Relaxed structures: CdSe

Superlattices of CdSe and HgSe were built with (0001) interfaces. Each has n planes of Cd and then n of Hg, and n was varied. Each stands free: its atoms and lattice relaxed, so the two kinds of layer share one in-plane lattice. The two pure crystals are given unstrained, in the same structure.

CdHgSe2 (P3m1), 2 + 2 superlattice, relaxed in r2SCAN:
{"group": "P3m1", "cell": {"a": 4.357, "c": 14.22}, "sites": [["Cd", "1b", "1/3", "2/3", 0.5007], ["Cd", "1c", "2/3", "1/3", 0.7487], ["Hg", "1b", "1/3", "2/3", 0.9996], ["Hg", "1c", "2/3", "1/3", 0.2516], ["Se", "1b", "1/3", "2/3", 0.1881], ["Se", "1b", "1/3", "2/3", 0.6882], ["Se", "1c", "2/3", "1/3", 0.4404], ["Se", "1c", "2/3", "1/3", 0.9362]]}

CdHgSe2 (P3m1), 3 + 3 superlattice, relaxed in r2SCAN:
{"group": "P3m1", "cell": {"a": 4.356, "c": 21.341}, "sites": [["Cd", "1b", "1/3", "2/3", 0.6667], ["Cd", "1c", "2/3", "1/3", 0.5012], ["Cd", "1c", "2/3", "1/3", 0.8318], ["Hg", "1b", "1/3", "2/3", 0.3352], ["Hg", "1b", "1/3", "2/3", 0.999], ["Hg", "1c", "2/3", "1/3", 0.1669], ["Se", "1b", "1/3", "2/3", 0.1247], ["Se", "1b", "1/3", "2/3", 0.461], ["Se", "1b", "1/3", "2/3", 0.7915], ["Se", "1c", "2/3", "1/3", 0.2927], ["Se", "1c", "2/3", "1/3", 0.6261], ["Se", "1c", "2/3", "1/3", 0.9568]]}

CdHgSe2 (P3m1), 4 + 4 superlattice, relaxed in r2SCAN:
{"group": "P3m1", "cell": {"a": 4.356, "c": 28.458}, "sites": [["Cd", "1b", "1/3", "2/3", 0.5015], ["Cd", "1b", "1/3", "2/3", 0.7495], ["Cd", "1c", "2/3", "1/3", 0.6256], ["Cd", "1c", "2/3", "1/3", 0.8733], ["Hg", "1b", "1/3", "2/3", 0.2508], ["Hg", "1b", "1/3", "2/3", 0.9987], ["Hg", "1c", "2/3", "1/3", 0.1246], ["Hg", "1c", "2/3", "1/3", 0.377], ["Se", "1b", "1/3", "2/3", 0.093], ["Se", "1b", "1/3", "2/3", 0.345], ["Se", "1b", "1/3", "2/3", 0.5951], ["Se", "1b", "1/3", "2/3", 0.8431], ["Se", "1c", "2/3", "1/3", 0.2189], ["Se", "1c", "2/3", "1/3", 0.4713], ["Se", "1c", "2/3", "1/3", 0.7191], ["Se", "1c", "2/3", "1/3", 0.9671]]}
